Relaxed structures: Hf4AuGeN2

In Hf4AuGeN2, every Au atom was replaced by Cu or As. Each began in the structure of Hf4AuGeN2, and the atoms and the lattice relaxed within its symmetry.

Hf4CuGeN2 (P-6m2), relaxed in PBEsol:
{"group": "P-6m2", "cell": {"a": 3.193, "c": 13.358}, "sites": [["Cu", "1e", "2/3", "1/3", 0], ["Ge", "1b", 0, 0, 0.5], ["Hf", "2g", 0, 0, 0.1534], ["Hf", "2i", "2/3", "1/3", 0.3416], ["N", "2h", "1/3", "2/3", 0.2466]]}

Hf4AsGeN2 (P-6m2), relaxed in PBEsol:
{"group": "P-6m2", "cell": {"a": 3.3, "c": 12.673}, "sites": [["As", "1e", "2/3", "1/3", 0], ["Ge", "1b", 0, 0, 0.5], ["Hf", "2g", 0, 0, 0.1481], ["Hf", "2i", "2/3", "1/3", 0.3385], ["N", "2h", "1/3", "2/3", 0.2444]]}

Hf4AsGeN2 (P-6m2), held on the lattice of Hf4AuGeN2, relaxed in r2SCAN:
{"group": "P-6m2", "cell": {"a": 3.242, "c": 13.626}, "sites": [["As", "1e", "2/3", "1/3", 0], ["Ge", "1b", 0, 0, 0.5], ["Hf", "2g", 0, 0, 0.1471], ["Hf", "2i", "2/3", "1/3", 0.3355], ["N", "2h", "1/3", "2/3", 0.2413]]}

Hf4AsGeN2 (P-6m2), held on the lattice of Hf4AuGeN2, relaxed in PBEsol:
{"group": "P-6m2", "cell": {"a": 3.215, "c": 13.598}, "sites": [["As", "1e", "2/3", "1/3", 0], ["Ge", "1b", 0, 0, 0.5], ["Hf", "2g", 0, 0, 0.1487], ["Hf", "2i", "2/3", "1/3", 0.3361], ["N", "2h", "1/3", "2/3", 0.2427]]}
